Computed properties of MoVPt2S8 (P2)

MoVPt2S8 was modelled from MoVPt2Se8 (P2; itself made from PtSe2 by substitution) by replacing Se by S.

Structure relaxed by r2SCAN+rVV10 in the program VASP. Relaxed separately: rev-vdW-DF2 (VASP).

Computing times, on virtual CPUs of a shared AMD EPYC server
Method | k-points | One run
r2SCAN+rVV10 (VASP) | 5×4×5 | not given
rev-vdW-DF2 (VASP) | 5×4×5 | not given
HSE06 (VASP) | 3×2×3 | not given
PBEsol+DMFT (w2dynamics) | 6×6×6 | 25 min on 8 CPUs
One run is the wall time to compute the 12-atom cell from scratch, at fixed geometry with those k-points, plus any analysis of its bands, orbitals and charges, which differs between methods. DMFT's k-points and times are for primitive cells, which can have fewer atoms, and one run covers its bands and all the iterations of its loop.

r2SCAN+rVV10 tends to overstate a metal's moments. The formation energy's elemental references include the S8 molecule. The density of states is a broadened average over interpolated bands, and can be 20% or more from the value at the Fermi level itself. The spins were started parallel, and another order may lie lower.

Method | Formation energy (eV/atom) | Spin moment per atom (μB) | Volume per atom (Å³) | Density of states within 0.4 eV of E_F (states/eV per atom)
r2SCAN+rVV10 | −0.675 | 0.08 | 18.76 | 0.26
rev-vdW-DF2 | −0.633 | 0.06 | 18.25 | 0.38

It has no band gap in r2SCAN+rVV10, and the states at the Fermi level are mainly Mo d and S p. Dynamical mean-field theory (PBEsol+DMFT in w2dynamics; U = 3.2 eV and J = 0.53 eV on Mo d; U = 4.9 eV and J = 0.64 eV on V d; a static U of 3 eV on S p) describes the paramagnet at 600 K. Such results depend on U and J, and some true Mott insulators stay metals. The paramagnet is a metal whose quasiparticles are damped, so its mass enhancement is rough. It has a mass enhancement of 1.7 and unscreened d moments of up to 0.8 μB.

data_MoVPt2S8
_symmetry_space_group_name_H-M 'P2'
_symmetry_Int_Tables_number 3
_cell_length_a 5.669
_cell_length_b 6.666
_cell_length_c 5.958
_cell_angle_alpha 90
_cell_angle_beta 90.03
_cell_angle_gamma 90
loop_
_atom_site_label
_atom_site_fract_x
_atom_site_fract_y
_atom_site_fract_z
V1 0 0.7062 0.5
S1 0.781 0.2527 0.1601
S2 0.2202 0.9941 0.3413
S3 0.7299 0.7519 0.182
S4 0.2618 0.4989 0.3205
Mo1 0 0.5535 0
Pt1 0 0.9853 0
Pt2 0 0.2598 0.5